Relaxed structures: CaN2

In CaN2, one N atom in 16 was replaced by B, C or P. All runs used one cell of 24 atoms, in which the atoms and the lattice relaxed.

B substituting for N in CaN2 (I4/mmm), 1 in 16, relaxed in PBE (VASP):
{"group": "I4mm", "cell": {"a": 7.293, "c": 12.052}, "sites": [["B", "2a", 0, 0, 0.3115], ["Ca", "2a", 0, 0, 0.0046], ["Ca", "2a", 0, 0, 0.5181], ["Ca", "4b", 0, 0.5, 0.4941], ["Ca", "8c", 0.2462, 0.2462, 0.7484], ["N", "2a", 0, 0, 0.2034], ["N", "2a", 0, 0, 0.7081], ["N", "2a", 0, 0, 0.813], ["N", "4b", 0, 0.5, 0.1918], ["N", "4b", 0, 0.5, 0.2959], ["N", "8c", 0.2486, 0.2486, 0.55], ["N", "8c", 0.2496, 0.2496, 0.946]]}

C substituting for N in CaN2 (I4/mmm), 1 in 16, relaxed in PBE (VASP):
{"group": "I4mm", "cell": {"a": 7.273, "c": 11.994}, "sites": [["C", "2a", 0, 0, 0.3038], ["Ca", "2a", 0, 0, 0.5074], ["Ca", "2a", 0, 0, 0.9975], ["Ca", "4b", 0, 0.5, 0.4979], ["Ca", "8c", 0.2415, 0.2415, 0.7499], ["N", "2a", 0, 0, 0.2026], ["N", "2a", 0, 0, 0.7005], ["N", "2a", 0, 0, 0.8066], ["N", "4b", 0, 0.5, 0.1951], ["N", "4b", 0, 0.5, 0.3002], ["N", "8c", 0.2483, 0.2483, 0.9469], ["N", "8c", 0.2495, 0.2495, 0.5519]]}

P substituting for N in CaN2 (I4/mmm), 1 in 16, relaxed in r2SCAN (VASP):
{"group": "I4mm", "cell": {"a": 7.25, "c": 12.175}, "sites": [["Ca", "2a", 0, 0, 0.0065], ["Ca", "2a", 0, 0, 0.5342], ["Ca", "4b", 0, 0.5, 0.491], ["Ca", "8c", 0.2422, 0.2422, 0.7467], ["N", "2a", 0, 0, 0.1973], ["N", "2a", 0, 0, 0.7151], ["N", "2a", 0, 0, 0.8204], ["N", "4b", 0, 0.5, 0.1887], ["N", "4b", 0, 0.5, 0.2916], ["N", "8c", 0.2467, 0.2467, 0.5472], ["N", "8c", 0.2471, 0.2471, 0.945], ["P", "2a", 0, 0, 0.3283]]}

P substituting for N in CaN2 (I4/mmm), 1 in 16, relaxed in PBE (VASP):
{"group": "I4mm", "cell": {"a": 7.328, "c": 12.196}, "sites": [["Ca", "2a", 0, 0, 0.0069], ["Ca", "2a", 0, 0, 0.5356], ["Ca", "4b", 0, 0.5, 0.4904], ["Ca", "8c", 0.2431, 0.2431, 0.7467], ["N", "2a", 0, 0, 0.1966], ["N", "2a", 0, 0, 0.7164], ["N", "2a", 0, 0, 0.8213], ["N", "4b", 0, 0.5, 0.1881], ["N", "4b", 0, 0.5, 0.2912], ["N", "8c", 0.2463, 0.2463, 0.5473], ["N", "8c", 0.2469, 0.2469, 0.9448], ["P", "2a", 0, 0, 0.3287]]}
